Relaxed structures: MgO

One point defect at a time was put into MgO: O vacancy; Mg vacancy. The perfect cell has 54 atoms. Its lattice was held, and the atoms relaxed.

A neutral Mg vacancy in MgO (Fm-3m), 54-atom cell, spin-polarized, relaxed in r2SCAN (VASP):
{"group": "Fm-3m", "cell": {"a": 12.585}, "sites": [["Mg", "24e", 0, 0, 0.3353], ["Mg", "32f", 0.1667, 0.1667, 0.3333], ["Mg", "48h", 0, 0.1639, 0.1639], ["O", "4b", 0, 0, 0.5], ["O", "24e", 0, 0, 0.1751], ["O", "32f", 0.1666, 0.1666, 0.1666], ["O", "48i", 0, 0.1665, 0.3335]]}

A neutral Mg vacancy in MgO (Fm-3m), 54-atom cell, spin-polarized, relaxed in PBEsol (VASP):
{"group": "Fm-3m", "cell": {"a": 12.629}, "sites": [["Mg", "24e", 0, 0, 0.3351], ["Mg", "32f", 0.1666, 0.1666, 0.3334], ["Mg", "48h", 0, 0.1637, 0.1637], ["O", "4b", 0, 0, 0.5], ["O", "24e", 0, 0, 0.1753], ["O", "32f", 0.1666, 0.1666, 0.1666], ["O", "48i", 0, 0.1666, 0.3334]]}
